Relaxed structures: SrFeCO2

A uniaxial stress strained SrFeCO2 along [001]. Positive strain is tensile. The atoms and the rest of the lattice relaxed, so that the only stress is the imposed one.

SrFeCO2 (P4/mmm), -0.75% uniaxial strain along [001], spin-polarized, relaxed in PBE (Quantum ESPRESSO):
{"group": "P4/mmm", "cell": {"a": 4.054, "c": 3.621}, "sites": [["C", "1c", 0.5, 0.5, 0], ["Fe", "1d", 0.5, 0.5, 0.5], ["O", "2e", 0, 0.5, 0.5], ["Sr", "1a", 0, 0, 0]]}

SrFeCO2 (P4/mmm), +0.75% uniaxial strain along [001], spin-polarized, relaxed in PBE (Quantum ESPRESSO):
{"group": "P4/mmm", "cell": {"a": 4.042, "c": 3.675}, "sites": [["C", "1c", 0.5, 0.5, 0], ["Fe", "1d", 0.5, 0.5, 0.5], ["O", "2e", 0, 0.5, 0.5], ["Sr", "1a", 0, 0, 0]]}

SrFeCO2 (P4/mmm), +1.5% uniaxial strain along [001], spin-polarized, relaxed in PBE (Quantum ESPRESSO):
{"group": "P4/mmm", "cell": {"a": 4.036, "c": 3.703}, "sites": [["C", "1c", 0.5, 0.5, 0], ["Fe", "1d", 0.5, 0.5, 0.5], ["O", "2e", 0, 0.5, 0.5], ["Sr", "1a", 0, 0, 0]]}

SrFeCO2 (P4/mmm), +1.5% uniaxial strain along [001], other dimensions held, spin-polarized, relaxed in PBE (Quantum ESPRESSO):
{"group": "P4/mmm", "cell": {"a": 4.048, "c": 3.703}, "sites": [["C", "1c", 0.5, 0.5, 0], ["Fe", "1d", 0.5, 0.5, 0.5], ["O", "2e", 0, 0.5, 0.5], ["Sr", "1a", 0, 0, 0]]}
